Relaxed structures: TiSn2S4Se2

One point defect at a time was put into TiSn2S4Se2: Se vacancy (next to 3 Ti); Ti interstitial. The perfect cell has 36 atoms. Its lattice was held, and the atoms relaxed.

TiSn2S4Se2 (P3m1), relaxed in r2SCAN+D3(BJ) (VASP):
{"group": "P3m1", "cell": {"a": 3.635, "c": 17.902}, "sites": [["S", "1b", "1/3", "2/3", 0.9193], ["S", "1c", "2/3", "1/3", 0.0836], ["S", "1c", "2/3", "1/3", 0.408], ["S", "1c", "2/3", "1/3", 0.7513], ["Se", "1b", "1/3", "2/3", 0.2523], ["Se", "1b", "1/3", "2/3", 0.5778], ["Sn", "1a", 0, 0, 0.0013], ["Sn", "1a", 0, 0, 0.6688], ["Ti", "1a", 0, 0, 0.3376]]}

TiSn2S4Se2 (P3m1), relaxed in rev-vdW-DF2 (VASP):
{"group": "P3m1", "cell": {"a": 3.651, "c": 17.736}, "sites": [["S", "1b", "1/3", "2/3", 0.2463], ["S", "1b", "1/3", "2/3", 0.5919], ["S", "1b", "1/3", "2/3", 0.9136], ["S", "1c", "2/3", "1/3", 0.0823], ["Se", "1c", "2/3", "1/3", 0.4246], ["Se", "1c", "2/3", "1/3", 0.7498], ["Sn", "1a", 0, 0, 0.331], ["Sn", "1a", 0, 0, 0.998], ["Ti", "1a", 0, 0, 0.6625]]}

A neutral Se vacancy (next to 3 Ti) in TiSn2S4Se2 (P3m1), 36-atom cell, spin-polarized, relaxed in r2SCAN+D3(BJ) (VASP):
{"group": "P3m1", "cell": {"a": 7.27, "c": 17.902}, "sites": [["S", "1a", 0, 0, 0.0804], ["S", "1c", "2/3", "1/3", 0.2486], ["S", "1c", "2/3", "1/3", 0.5759], ["S", "1c", "2/3", "1/3", 0.9164], ["S", "3d", 0.0013, 0.5006, 0.0801], ["S", "3d", 0.1605, 0.3211, 0.6022], ["S", "3d", 0.1658, 0.3316, 0.9157], ["S", "3d", 0.1659, 0.3319, 0.2479], ["Se", "1a", 0, 0, 0.4223], ["Se", "3d", 0.0025, 0.5013, 0.4214], ["Se", "3d", 0.5029, 0.0059, 0.7495], ["Sn", "1b", "1/3", "2/3", 0.3292], ["Sn", "1b", "1/3", "2/3", 0.9973], ["Sn", "3d", 0.333, 0.1665, 0.3311], ["Sn", "3d", 0.3333, 0.1666, 0.9984], ["Ti", "1b", "1/3", "2/3", 0.6681], ["Ti", "3d", 0.3752, 0.1876, 0.6578]]}

A neutral Se vacancy (next to 3 Ti) in TiSn2S4Se2 (P3m1), 36-atom cell, spin-polarized, relaxed in rev-vdW-DF2 (VASP):
{"group": "P3m1", "cell": {"a": 7.303, "c": 17.736}, "sites": [["S", "1a", 0, 0, 0.0824], ["S", "1c", "2/3", "1/3", 0.2465], ["S", "1c", "2/3", "1/3", 0.5767], ["S", "1c", "2/3", "1/3", 0.9139], ["S", "3d", 0.0014, 0.5007, 0.0819], ["S", "3d", 0.1603, 0.3206, 0.6017], ["S", "3d", 0.1654, 0.3308, 0.9131], ["S", "3d", 0.1656, 0.3312, 0.2457], ["Se", "1a", 0, 0, 0.4249], ["Se", "3d", 0.0027, 0.5014, 0.424], ["Se", "3d", 0.5034, 0.0067, 0.7507], ["Sn", "1b", "1/3", "2/3", 0.3289], ["Sn", "1b", "1/3", "2/3", 0.9967], ["Sn", "3d", 0.333, 0.1665, 0.3312], ["Sn", "3d", 0.3332, 0.1666, 0.9982], ["Ti", "1b", "1/3", "2/3", 0.6673], ["Ti", "3d", 0.3733, 0.1867, 0.658]]}

A neutral Ti interstitial in TiSn2S4Se2 (P3m1), 36-atom cell, spin-polarized, relaxed in r2SCAN+D3(BJ) (VASP):
{"group": "P3m1", "cell": {"a": 7.27, "c": 17.902}, "sites": [["S", "1a", 0, 0, 0.2543], ["S", "1a", 0, 0, 0.5903], ["S", "1a", 0, 0, 0.9151], ["S", "1b", "1/3", "2/3", 0.0792], ["S", "3d", 0.0002, 0.5001, 0.9148], ["S", "3d", 0.0061, 0.503, 0.2454], ["S", "3d", 0.3335, 0.1668, 0.0794], ["S", "3d", 0.503, 0.0061, 0.5899], ["Se", "1b", "1/3", "2/3", 0.4256], ["Se", "1b", "1/3", "2/3", 0.7429], ["Se", "3d", 0.328, 0.164, 0.7511], ["Se", "3d", 0.3415, 0.1708, 0.4234], ["Sn", "1c", "2/3", "1/3", 0.3212], ["Sn", "1c", "2/3", "1/3", 0.9967], ["Sn", "3d", 0.1667, 0.3333, 0.9969], ["Sn", "3d", 0.1711, 0.3422, 0.3312], ["Ti", "1c", "2/3", "1/3", 0.5197], ["Ti", "1c", "2/3", "1/3", 0.6679], ["Ti", "3d", 0.1597, 0.3194, 0.6664]]}

A neutral Ti interstitial in TiSn2S4Se2 (P3m1), 36-atom cell, spin-polarized, relaxed in rev-vdW-DF2 (VASP):
{"group": "P3m1", "cell": {"a": 7.303, "c": 17.736}, "sites": [["S", "1a", 0, 0, 0.2511], ["S", "1a", 0, 0, 0.5907], ["S", "1a", 0, 0, 0.9123], ["S", "1b", "1/3", "2/3", 0.0807], ["S", "3d", 0.0003, 0.5001, 0.9119], ["S", "3d", 0.0076, 0.5038, 0.2414], ["S", "3d", 0.3336, 0.1668, 0.081], ["S", "3d", 0.5033, 0.0067, 0.5909], ["Se", "1b", "1/3", "2/3", 0.4274], ["Se", "1b", "1/3", "2/3", 0.7457], ["Se", "3d", 0.3276, 0.1638, 0.7541], ["Se", "3d", 0.3401, 0.1701, 0.4253], ["Sn", "1c", "2/3", "1/3", 0.3192], ["Sn", "1c", "2/3", "1/3", 0.9961], ["Sn", "3d", 0.1667, 0.3333, 0.9964], ["Sn", "3d", 0.1716, 0.3431, 0.3297], ["Ti", "1c", "2/3", "1/3", 0.5191], ["Ti", "1c", "2/3", "1/3", 0.6704], ["Ti", "3d", 0.1596, 0.3193, 0.6677]]}
